Relaxed structures: AlGaAs2

Biaxial strain was applied to AlGaAs2 in the (110) plane. Positive strain is tensile. Indices refer to the conventional cell of the ordered crystal (P-4m2). On the cubic axes of the simpler crystal in which Ga and Al aren't told apart, (110) is of the type {100}. The atoms and the rest of the lattice relaxed, so that the only stress is the imposed one.

AlGaAs2 (P-4m2), -3% biaxial strain in the (110) plane, relaxed in PBE (VASP):
{"group": "C222", "cell": {"a": 5.571, "b": 5.896, "c": 5.564}, "sites": [["Al", "2d", 0, 0, 0.5], ["As", "4k", 0.25, 0.25, 0.7481], ["Ga", "2b", 0, 0.5, 0]]}

AlGaAs2 (P-4m2), -1.5% biaxial strain in the (110) plane, relaxed in PBE (VASP):
{"group": "C222", "cell": {"a": 5.657, "b": 5.821, "c": 5.65}, "sites": [["Al", "2d", 0, 0, 0.5], ["As", "4k", 0.25, 0.25, 0.7483], ["Ga", "2b", 0, 0.5, 0]]}

AlGaAs2 (P-4m2), +1.5% biaxial strain in the (110) plane, relaxed in PBE (VASP):
{"group": "C222", "cell": {"a": 5.667, "b": 5.829, "c": 5.822}, "sites": [["Al", "2d", 0, 0, 0.5], ["As", "4k", 0.25, 0.25, 0.2516], ["Ga", "2b", 0, 0.5, 0]]}

AlGaAs2 (P-4m2), +3% biaxial strain in the (110) plane, relaxed in PBE (VASP):
{"group": "C222", "cell": {"a": 5.587, "b": 5.915, "c": 5.908}, "sites": [["Al", "2d", 0, 0, 0.5], ["As", "4k", 0.25, 0.25, 0.2516], ["Ga", "2b", 0, 0.5, 0]]}

AlGaAs2 (P-4m2), +3% biaxial strain in the (110) plane, other dimensions held, relaxed in PBE (VASP):
{"group": "C222", "cell": {"a": 5.743, "b": 5.915, "c": 5.908}, "sites": [["Al", "2d", 0, 0, 0.5], ["As", "4k", 0.25, 0.25, 0.2519], ["Ga", "2b", 0, 0.5, 0]]}
